Relaxed structures: La2Zn4GaAl3

One point defect at a time was put into La2Zn4GaAl3: Al vacancy (5-fold site); La vacancy; Zn-on-La antisite. The perfect cell has 30 atoms. Its lattice was held, and the atoms relaxed.

A neutral Al vacancy (5-fold site) in La2Zn4GaAl3 (P-4m2), 30-atom cell, relaxed in r2SCAN:
29
Lattice="4.3128 -4.3128 0 8.6257 4.3128 0 0 0 10.6558" pbc="T T T"
Zn 6.469 -2.156 0.021
Zn 4.313 0 0.024
Al 10.782 0 1.291
Al 2.121 -0.038 1.352
Al 6.505 0.038 1.352
La 4.345 -2.128 2.636
La 4.281 2.128 2.636
La 8.626 2.156 2.686
Zn 2.148 -0.013 3.891
Zn 6.478 0.013 3.891
Zn 10.782 0 3.859
Ga 6.469 -2.156 5.343
Al 4.313 0 5.345
Al 4.309 -4.3 5.354
Ga 2.169 -2.163 5.352
Al 8.63 -0.013 5.354
Ga 6.457 2.163 5.352
Zn 4.32 -2.149 6.813
Zn 4.306 2.149 6.813
Zn 8.626 2.156 6.79
La 2.17 0.012 8.048
La 6.455 -0.012 8.048
La 10.782 0 8.004
Al 4.229 -2.242 9.358
Al 8.709 -2.071 9.358
Zn 8.614 0.239 10.565
Zn 6.706 2.146 10.564
Zn 10.545 2.167 10.564
Zn 8.637 4.074 10.565

A neutral Al vacancy (5-fold site) in La2Zn4GaAl3 (P-4m2), 30-atom cell, relaxed in PBEsol:
29
Lattice="4.2744 -4.2744 0 8.5488 4.2744 0 0 0 10.5675" pbc="T T T"
Zn 6.412 -2.137 0.019
Zn 4.274 0 0.02
Al 2.1 -0.041 1.344
Al 6.449 0.041 1.344
Al 10.686 0 1.271
La 4.308 -2.108 2.622
La 4.24 2.108 2.622
La 8.549 2.137 2.656
Zn 10.686 0 3.817
Zn 2.124 -0.018 3.858
Zn 6.425 0.018 3.858
Ga 6.412 -2.137 5.294
Al 4.274 0 5.298
Al 8.556 0.027 5.322
Ga 6.433 2.147 5.321
Ga 10.664 2.128 5.321
Al 8.542 4.247 5.322
Zn 4.274 -2.141 6.749
Zn 8.549 -2.134 6.749
Zn 8.549 2.137 6.882
La 10.686 0 7.935
La 2.162 0.023 7.967
La 6.387 -0.023 7.967
Al 4.19 -2.223 9.276
Al 8.634 -2.051 9.276
Zn 8.534 0.255 10.447
Zn 6.667 2.124 10.443
Zn 10.43 2.151 10.443
Zn 8.564 4.019 10.447

A neutral Zn-on-La antisite in La2Zn4GaAl3 (P-4m2), 30-atom cell, relaxed in r2SCAN:
30
Lattice="4.3128 -4.3128 0 8.6257 4.3128 0 0 0 10.6558" pbc="T T T"
Zn 6.469 -2.156 0.103
Zn 4.313 0 0.099
Al 2.072 -0.085 1.438
Al 6.554 0.085 1.438
Zn 8.626 2.156 1.372
Al 10.782 0 1.543
La 4.316 -2.154 2.752
La 4.309 2.154 2.752
Zn 2.144 -0.025 3.942
Zn 6.481 0.025 3.942
Zn 10.782 0 3.996
Ga 6.469 -2.156 5.362
Al 4.313 0 5.378
Al 8.613 0.035 5.356
Ga 6.48 2.148 5.376
Ga 10.772 2.165 5.376
Al 8.638 4.278 5.356
Zn 4.325 -2.162 6.786
Zn 8.614 -2.151 6.786
Zn 8.626 2.156 6.818
La 10.782 0 8.02
La 2.147 -0.013 8.052
La 6.479 0.013 8.052
Al 4.374 -2.097 9.266
Al 4.251 2.097 9.266
Al 8.626 2.156 9.295
Zn 4.233 -4.217 10.644
Zn 2.253 -2.237 10.642
Zn 8.706 -0.096 10.644
Zn 6.373 2.237 10.642

A neutral Zn-on-La antisite in La2Zn4GaAl3 (P-4m2), 30-atom cell, relaxed in PBEsol:
30
Lattice="4.2744 -4.2744 0 8.5488 4.2744 0 0 0 10.5675" pbc="T T T"
Zn 6.412 -2.137 0.108
Zn 4.274 0 0.105
Al 2.052 -0.086 1.427
Al 6.497 0.086 1.427
Zn 8.549 2.137 1.424
Al 10.686 0 1.53
La 4.283 -2.131 2.725
La 4.266 2.131 2.725
Zn 2.126 -0.026 3.903
Zn 6.423 0.026 3.903
Zn 10.686 0 3.959
Ga 2.13 -2.131 5.335
Ga 6.412 -2.137 5.312
Al 4.274 0 5.331
Al 8.537 0.031 5.315
Ga 6.418 2.131 5.335
Al 8.561 4.243 5.315
Zn 4.289 -2.143 6.728
Zn 8.535 -2.132 6.728
Zn 8.549 2.137 6.768
La 2.125 -0.017 7.979
La 6.424 0.017 7.979
La 10.686 0 7.955
Al 4.345 -2.069 9.176
Al 4.203 2.069 9.176
Al 8.549 2.137 9.224
Zn 4.196 -4.176 10.547
Zn 2.237 -2.217 10.546
Zn 8.628 -0.099 10.547
Zn 6.312 2.217 10.546
